Relaxed structures: GeO2

In GeO2, every Ge atom was replaced by C or Sn. Each began in the structure of GeO2, and the atoms and the lattice relaxed within its symmetry.

CO2 (R32), unstable to distortion according to a learned potential, relaxed in PBE (Quantum ESPRESSO):
{"group": "R32", "cell": {"a": 6.643, "c": 6.634}, "sites": [["C", "9e", 0, 0.2137, 0.5], ["O", "9d", 0, 0.3121, 0], ["O", "9e", 0, 0.7958, 0.5]]}
